Nb2Fe3Al (P63/mmc)

This crystal was derived from Nb2Mn3Al (P63/mmc) by replacing Mn by Fe.

How was it computed?
We optimised the atoms and lattice with plane-wave r2SCAN in our DFT code, keeping the symmetry. For comparison we relaxed it with the hybrid HSE06 (our DFT code), PBEsol (our DFT code) and the machine-learned potential PET-OMat-S.

Computing times, on virtual CPUs of a shared AMD EPYC server
Method | k-points | One run
r2SCAN (our DFT code) | 8×8×4 | 2 min on 1 CPU
PBEsol (our DFT code) | 8×8×4 | 58 s on 1 CPU
MS1 (VASP) | 8×8×4 | not given
r2SCAN (our DFT code, second run) | 8×8×4 | 64 s on 1 CPU
HSE06 (our DFT code) | 8×8×4 | 65 s on 16 CPUs
PET-OMat-S | n/a | under 1 s on 1 CPU
PBEsol+DMFT (w2dynamics) | 8×8×4 | not given
One run is the wall time to compute the 12-atom cell from scratch, at fixed geometry with those k-points, plus any analysis of its bands, orbitals and charges, which differs between methods. DMFT's k-points and times are for primitive cells, which can have fewer atoms, and one run covers its bands and all the iterations of its loop.

r2SCAN tends to overstate a metal's moments. HSE06 tends to make a metal's bands too wide and its moments too large, so a GGA is often nearer to measurement. The density of states is a broadened average over interpolated bands, and can be 20% or more from the value at the Fermi level itself. Bulk Nb2Fe3Al was computed with parallel spins. At its relaxed geometry under PBEsol, the lower of two antiparallel starts ends within 15 meV per magnetic atom, so the true order is left open. That test may not hold for r2SCAN, which finds much larger moments.

Where are the atoms?
Hexagonal, P63/mmc (No. 194), with a = 4.864 Å, c = 8.075 Å
Al 2a (0, 0, 0)
Fe 6h (0.3439, 0.1719, 1/4)
Nb 4f (1/3, 2/3, 0.064)

What is known of its stability?
At 0 K, PBEsol finds no imaginary vibration at the zone centre.

What does the calculation predict?
Property | r2SCAN | HSE06 | PBEsol | PET-OMat-S
Formation energy (eV/atom) | −0.189 | −0.077 | −0.299 | −0.282
Spin moment per atom (μB) | 0.85 | 1.02 | 0.73 | n/a
Volume per atom (Å³) | 13.79 | 14.56 | 13.24 | 13.71
Bulk modulus (GPa) | 178 | n/a | 210 | 181
Density of states within 0.4 eV of E_F (states/eV per atom) | 0.77 | 0.66 | 0.98 | n/a
Shear modulus (GPa) | 104 | n/a | 108 | 89
Debye temperature from elasticity (K) | 510 | n/a | 516 | 472

It has no band gap in r2SCAN, and the states at the Fermi level are mainly Nb d and Fe d. It has none in HSE06 either. Dynamical mean-field theory (PBEsol+DMFT in w2dynamics; U = 6.6 eV and J = 0.82 eV on Fe d; U = 3 eV and J = 0.48 eV on Nb d) describes the paramagnet at 600 K. Such results depend on U and J. The paramagnet is a metal whose quasiparticles are damped, so its mass enhancement is rough. It has a mass enhancement of 2.6 and unscreened d moments of up to 1.1 μB.